Crystal record: MoIrCu2Al2 (Fmm2)

MoIrCu2Al2 was derived from RuCoCu2Al2 (Fmm2; itself made from Al2Cu by substitution) by replacing Co by Ir, then replacing Ru by Mo.

Method
Structure relaxed by r2SCAN in our DFT code. Relaxed separately: the hybrid HSE06 (our DFT code), PBEsol (our DFT code) and the machine-learned potential PET-OMat-S.

Computing times, on virtual CPUs of a shared AMD EPYC server
Method | k-points | One run
r2SCAN (our DFT code) | 10×10×10 | 1.9 min on 1 CPU
r2SCAN (VASP) | 10×10×10 | not given
PBEsol (our DFT code) | 10×10×10 | 69 s on 1 CPU
HSE06 (our DFT code) | 8×8×8 | 57 s on 6 CPUs
PET-OMat-S | n/a | under 1 s on 1 CPU
One run is the wall time to compute the 6-atom cell from scratch, at fixed geometry with those k-points, plus any analysis of its bands, orbitals and charges, which differs between methods.

HSE06 tends to make a metal's bands too wide and its moments too large, so a GGA is often nearer to measurement. The density of states is a broadened average over interpolated bands, and can be 20% or more from the value at the Fermi level itself.

Structure
The crystal is orthorhombic (Fmm2). Its primitive cell in extended XYZ format, in Å:
6
Lattice="0 4.5531 3.871 2.3509 0 3.871 2.3509 4.5531 0" pbc="T T T"
Al 2.351 7.794 3.846
Al 2.351 1.312 3.846
Ir 2.351 4.553 5.129
Cu 1.175 2.277 1.916
Cu 3.526 6.83 5.787
Mo 2.351 4.553 2.702

Stability
At 0 K, PBEsol finds no imaginary vibration at the zone centre.

Properties
Property | Method and value
Formation energy (eV/atom) | r2SCAN gives −0.143, HSE06 gives −0.114, PBEsol gives −0.125, PET-OMat-S gives −0.122
Volume per atom (Å³) | r2SCAN gives 13.81, HSE06 gives 13.85, PBEsol gives 13.68, PET-OMat-S gives 14.14
Bulk modulus (GPa) | PBEsol gives 192, PET-OMat-S gives 167
Density of states at E_F (states/eV per atom) | r2SCAN gives 0.54, HSE06 gives 0.45, PBEsol gives 0.57

It has no band gap in r2SCAN, and the states at the Fermi level are mainly Mo d and Ir d. It has none in HSE06 either.